CoPdB2 (P21/c)

CoPdB2 was derived from CoB (Pnma) by making a 2 + 2 superlattice of Co and Pd (010) planes.

The geometry is from PBEsol (420 eV cutoff) under symmetry constraints. Values from the machine-learned potential PET-OMat-S and r2SCAN follow a separate relaxation.

Computing times, on virtual CPUs of a shared AMD EPYC server
Method | k-points | One run
PBEsol | 8×6×5 | 76 s on 1 CPU
r2SCAN | 8×6×5 | 64 s on 1 CPU
PET-OMat-S | n/a | under 1 s on 1 CPU
PBEsol+DMFT (w2dynamics) | 8×6×6 | not given
One run is the wall time to compute the 16-atom cell from scratch, at fixed geometry with those k-points, plus any analysis of its bands, orbitals and charges, which differs between methods. DMFT's k-points and times are for primitive cells, which can have fewer atoms, and one run covers its bands and all the iterations of its loop.

The properties listed below are for a state with no moment on Co. The density of states is a broadened average over interpolated bands, and can be 20% or more from the value at the Fermi level itself.

The crystal is monoclinic (P21/c). Its primitive cell in extended XYZ format, in Å:
16
Lattice="4.0461 0 0 0 5.6896 0.0104 0 0.0134 6.1765" pbc="T T T"
B 1.524 5.535 0.665
B 1.549 5.499 3.95
B 2.522 0.161 2.434
B 2.497 0.211 5.325
B 3.547 3.006 2.439
B 3.572 3.056 5.33
B 0.499 2.69 0.659
B 0.474 2.654 3.945
Pd 3.56 4.71 0.734
Pd 0.486 0.987 2.365
Pd 1.537 3.831 2.37
Pd 2.509 1.865 0.728
Co 3.54 4.677 3.917
Co 0.506 1.033 5.358
Co 1.517 3.878 5.363
Co 2.529 1.832 3.912

Formation energy (eV/atom): PBEsol gives −0.162, PET-OMat-S gives −0.076, r2SCAN gives −0.024
Volume per atom (Å³): PBEsol gives 8.89, PET-OMat-S gives 9.17, r2SCAN gives 9.01
Bulk modulus (GPa): PBEsol gives 282, PET-OMat-S gives 251, r2SCAN gives 257
Density of states within 0.4 eV of E_F (states/eV per atom): PBEsol gives 0.47, r2SCAN gives 0.44

It has no band gap in PBEsol, and the states at the Fermi level are mainly Co d and B p. The hybrid HSE06 in a DFT program has no result, as it relaxes the crystal to another structure. Dynamical mean-field theory (PBEsol+DMFT in w2dynamics; U = 7.3 eV and J = 0.88 eV on Co d; U = 5.1 eV and J = 0.7 eV on Pd d) describes the paramagnet at 600 K. Such results depend on U and J. The paramagnet is a Fermi liquid. It has a mass enhancement of 1.3 and no large unscreened d moment.

At 0 K, PBEsol finds no imaginary vibration at the zone centre.